Relaxed structures: MnPd2Sb

The Mn and Sb atoms of MnPd2Sb were arranged in different patterns on the sites that they share. All patterns used one cell of 16 atoms with 8 of these sites, and the atoms and the lattice relaxed.

MnPd2Sb (P4/mmm), P4/mmm order with 67% unlike pairs, spin-polarized, relaxed in PBE:
{"group": "P4/mmm", "cell": {"a": 4.161, "c": 3.898}, "sites": [["Mn", "1a", 0, 0, 0], ["Pd", "2e", 0, 0.5, 0.5], ["Sb", "1c", 0.5, 0.5, 0]]}

MnPd2Sb (P4/mmm), P4/mmm order with 33% unlike pairs, spin-polarized, relaxed in PBE:
{"group": "P4/mmm", "cell": {"a": 3.419, "c": 5.87}, "sites": [["Mn", "1a", 0, 0, 0], ["Pd", "2h", 0.5, 0.5, 0.235], ["Sb", "1b", 0, 0, 0.5]]}
